Relaxed structures: Al8Se5S3

In Al8Se5S3, one Al atom in 24 (site 5 of 8) was replaced by Zn, Cd or Sn. All runs used one cell of 48 atoms, in which the atoms and the lattice relaxed.

Zn substituting for Al (site 5 of 8) in Al8Se5S3 (P3m1), 1 in 24, spin-polarized, relaxed in r2SCAN+D3(BJ):
{"group": "P31m", "cell": {"a": 6.388, "c": 31.961}, "sites": [["Al", "1a", 0, 0, 0.3384], ["Al", "1a", 0, 0, 0.8314], ["Al", "1a", 0, 0, 0.912], ["Al", "2b", "1/3", "2/3", 0.3387], ["Al", "2b", "1/3", "2/3", 0.4191], ["Al", "2b", "1/3", "2/3", 0.8314], ["Al", "2b", "1/3", "2/3", 0.912], ["Al", "3c", 0, 0.3333, 0.5888], ["Al", "3c", 0, 0.3335, 0.6694], ["Al", "3c", 0, 0.3335, 0.1631], ["Al", "3c", 0, 0.3335, 0.0826], ["S", "1a", 0, 0, 0.7001], ["S", "2b", "1/3", "2/3", 0.7001], ["S", "3c", 0, 0.3333, 0.8008], ["S", "3c", 0, 0.3333, 0.9427], ["Se", "1a", 0, 0, 0.0462], ["Se", "1a", 0, 0, 0.1994], ["Se", "1a", 0, 0, 0.5526], ["Se", "2b", "1/3", "2/3", 0.0461], ["Se", "2b", "1/3", "2/3", 0.1995], ["Se", "2b", "1/3", "2/3", 0.5526], ["Se", "3c", 0, 0.3335, 0.3021], ["Se", "3c", 0, 0.3336, 0.4522], ["Zn", "1a", 0, 0, 0.4157]]}

Zn substituting for Al (site 5 of 8) in Al8Se5S3 (P3m1), 1 in 24, spin-polarized, relaxed in PBE+D3(BJ):
{"group": "P31m", "cell": {"a": 6.369, "c": 31.691}, "sites": [["Al", "1a", 0, 0, 0.3382], ["Al", "1a", 0, 0, 0.8313], ["Al", "1a", 0, 0, 0.9123], ["Al", "2b", "1/3", "2/3", 0.3385], ["Al", "2b", "1/3", "2/3", 0.4192], ["Al", "2b", "1/3", "2/3", 0.8312], ["Al", "2b", "1/3", "2/3", 0.9123], ["Al", "3c", 0, 0.3335, 0.5884], ["Al", "3c", 0, 0.3336, 0.6693], ["Al", "3c", 0, 0.3336, 0.1635], ["Al", "3c", 0, 0.3336, 0.0826], ["S", "1a", 0, 0, 0.7011], ["S", "2b", "1/3", "2/3", 0.7012], ["S", "3c", 0, 0.3333, 0.7996], ["S", "3c", 0, 0.3333, 0.9441], ["Se", "1a", 0, 0, 0.045], ["Se", "1a", 0, 0, 0.2011], ["Se", "1a", 0, 0, 0.5509], ["Se", "2b", "1/3", "2/3", 0.0448], ["Se", "2b", "1/3", "2/3", 0.2013], ["Se", "2b", "1/3", "2/3", 0.5508], ["Se", "3c", 0, 0.3337, 0.3005], ["Se", "3c", 0, 0.3338, 0.4538], ["Zn", "1a", 0, 0, 0.4158]]}

Cd substituting for Al (site 5 of 8) in Al8Se5S3 (P3m1), 1 in 24, spin-polarized, relaxed in r2SCAN+D3(BJ):
{"group": "P31m", "cell": {"a": 6.4, "c": 32.243}, "sites": [["Al", "1a", 0, 0, 0.0882], ["Al", "1a", 0, 0, 0.1681], ["Al", "1a", 0, 0, 0.6698], ["Al", "2b", "1/3", "2/3", 0.0882], ["Al", "2b", "1/3", "2/3", 0.1681], ["Al", "2b", "1/3", "2/3", 0.5806], ["Al", "2b", "1/3", "2/3", 0.6605], ["Al", "3c", 0, 0.3325, 0.4084], ["Al", "3c", 0, 0.3329, 0.3285], ["Al", "3c", 0, 0.3332, 0.9191], ["Al", "3c", 0, 0.3333, 0.8393], ["Cd", "1a", 0, 0, 0.5873], ["S", "1a", 0, 0, 0.2979], ["S", "2b", "1/3", "2/3", 0.2982], ["S", "3c", 0, 0.3333, 0.0578], ["S", "3c", 0, 0.3334, 0.1982], ["Se", "1a", 0, 0, 0.4445], ["Se", "1a", 0, 0, 0.8031], ["Se", "1a", 0, 0, 0.9551], ["Se", "2b", "1/3", "2/3", 0.4441], ["Se", "2b", "1/3", "2/3", 0.8032], ["Se", "2b", "1/3", "2/3", 0.9551], ["Se", "3c", 0, 0.3419, 0.6995], ["Se", "3c", 0, 0.348, 0.546]]}

Cd substituting for Al (site 5 of 8) in Al8Se5S3 (P3m1), 1 in 24, spin-polarized, relaxed in PBE+D3(BJ) (doubtful):
{"group": "P31m", "cell": {"a": 6.384, "c": 31.773}, "sites": [["Al", "1a", 0, 0, 0.3313], ["Al", "1a", 0, 0, 0.8314], ["Al", "1a", 0, 0, 0.9123], ["Al", "2b", "1/3", "2/3", 0.3392], ["Al", "2b", "1/3", "2/3", 0.4205], ["Al", "2b", "1/3", "2/3", 0.8314], ["Al", "2b", "1/3", "2/3", 0.9123], ["Al", "3c", 0, 0.3323, 0.5896], ["Al", "3c", 0, 0.333, 0.6704], ["Al", "3c", 0, 0.3334, 0.0818], ["Al", "3c", 0, 0.3334, 0.1625], ["Cd", "1a", 0, 0, 0.4121], ["S", "1a", 0, 0, 0.7021], ["S", "2b", "1/3", "2/3", 0.7019], ["S", "3c", 0, 0.3333, 0.9438], ["S", "3c", 0, 0.3333, 0.8], ["Se", "1a", 0, 0, 0.0443], ["Se", "1a", 0, 0, 0.1999], ["Se", "1a", 0, 0, 0.5521], ["Se", "2b", "1/3", "2/3", 0.0443], ["Se", "2b", "1/3", "2/3", 0.1999], ["Se", "2b", "1/3", "2/3", 0.5526], ["Se", "3c", 0, 0.3427, 0.2991], ["Se", "3c", 0, 0.3464, 0.4563]]}

Sn substituting for Al (site 5 of 8) in Al8Se5S3 (P3m1), 1 in 24, spin-polarized, relaxed in r2SCAN+D3(BJ):
{"group": "P31m", "cell": {"a": 6.361, "c": 32.464}, "sites": [["Al", "1a", 0, 0, 0.3275], ["Al", "1a", 0, 0, 0.8327], ["Al", "1a", 0, 0, 0.9121], ["Al", "2b", "1/3", "2/3", 0.3386], ["Al", "2b", "1/3", "2/3", 0.4172], ["Al", "2b", "1/3", "2/3", 0.8326], ["Al", "2b", "1/3", "2/3", 0.912], ["Al", "3c", 0, 0.6666, 0.6724], ["Al", "3c", 0, 0.6668, 0.5931], ["Al", "3c", 0, 0.6669, 0.16], ["Al", "3c", 0, 0.6671, 0.0807], ["S", "1a", 0, 0, 0.7028], ["S", "2b", "1/3", "2/3", 0.7028], ["S", "3c", 0, 0.6667, 0.9425], ["S", "3c", 0, 0.6667, 0.8022], ["Se", "1a", 0, 0, 0.0445], ["Se", "1a", 0, 0, 0.1964], ["Se", "1a", 0, 0, 0.5568], ["Se", "2b", "1/3", "2/3", 0.0447], ["Se", "2b", "1/3", "2/3", 0.1961], ["Se", "2b", "1/3", "2/3", 0.5568], ["Se", "3c", 0, 0.6559, 0.2993], ["Se", "3c", 0, 0.6601, 0.4552], ["Sn", "1a", 0, 0, 0.4094]]}

Sn substituting for Al (site 5 of 8) in Al8Se5S3 (P3m1), 1 in 24, spin-polarized, relaxed in PBE+D3(BJ):
{"group": "P31m", "cell": {"a": 6.339, "c": 32.184}, "sites": [["Al", "1a", 0, 0, 0.0877], ["Al", "1a", 0, 0, 0.1675], ["Al", "1a", 0, 0, 0.6733], ["Al", "2b", "1/3", "2/3", 0.0877], ["Al", "2b", "1/3", "2/3", 0.1675], ["Al", "2b", "1/3", "2/3", 0.5824], ["Al", "2b", "1/3", "2/3", 0.6614], ["Al", "3c", 0, 0.3326, 0.9194], ["Al", "3c", 0, 0.3327, 0.8398], ["Al", "3c", 0, 0.3329, 0.4072], ["Al", "3c", 0, 0.3332, 0.3276], ["S", "1a", 0, 0, 0.296], ["S", "2b", "1/3", "2/3", 0.2961], ["S", "3c", 0, 0.3333, 0.199], ["S", "3c", 0, 0.3334, 0.0561], ["Se", "1a", 0, 0, 0.445], ["Se", "1a", 0, 0, 0.8019], ["Se", "1a", 0, 0, 0.957], ["Se", "2b", "1/3", "2/3", 0.4448], ["Se", "2b", "1/3", "2/3", 0.8023], ["Se", "2b", "1/3", "2/3", 0.9567], ["Se", "3c", 0, 0.3401, 0.5432], ["Se", "3c", 0, 0.3458, 0.7021], ["Sn", "1a", 0, 0, 0.5905]]}
